In3Se2S (Immm)

In3Se2S was modelled from Sc3Se2S (Immm) by replacing Sc by In.

Method
We optimised the atoms and lattice with plane-wave r2SCAN in VASP, keeping the symmetry. For comparison we relaxed it with PBEsol (VASP) and the machine-learned potential MACE-MPA-0.

Computing times, on virtual CPUs of a shared Intel Xeon server
Method | k-points | One run
r2SCAN (VASP) | 11×11×11 | 3.8 min on 6 CPUs
PBEsol (VASP) | 11×11×11 | 1.9 min on 4 CPUs
MS-B86bl (VASP) | 11×11×11 | 3.9 min on 6 CPUs
MACE-MPA-0 | n/a | under 1 s on 1 CPU
One run is the wall time to compute the 6-atom cell from scratch, at fixed geometry with those k-points, plus any analysis of its bands, orbitals and charges, which differs between methods.

A machine-learned potential finds that this structure, once disturbed, distorts and gains at least 21 meV per atom. The formation energy's elemental references include the S8 molecule. The density of states is a broadened average over interpolated bands, and can be 20% or more from the value at the Fermi level itself.

Structure
data_In3Se2S
_symmetry_space_group_name_H-M 'Immm'
_symmetry_Int_Tables_number 71
_cell_length_a 4.08
_cell_length_b 5.817
_cell_length_c 12.327
_cell_angle_alpha 90
_cell_angle_beta 90
_cell_angle_gamma 90
loop_
_atom_site_label
_atom_site_fract_x
_atom_site_fract_y
_atom_site_fract_z
S1 0 0.5 0
In1 0 0 0
In2 0 0 0.3411
Se1 0.5 0 0.1614

Stability
At 0 K, MACE-MPA-0 finds it unstable, with imaginary vibration in a supercell of 24 atoms (down to 44i cm⁻¹).

Properties
Method | Formation energy (eV/atom) | Volume per atom (Å³) | Bulk modulus (GPa) | Density of states at E_F (states/eV per atom)
r2SCAN | −0.539 | 24.38 | n/a | 0.41
PBEsol | −0.438 | 23.68 | n/a | 0.45
MACE-MPA-0 | −0.424 | 25.34 | 25 | n/a

It has no band gap in r2SCAN, and the states at the Fermi level are mainly In s and Se p.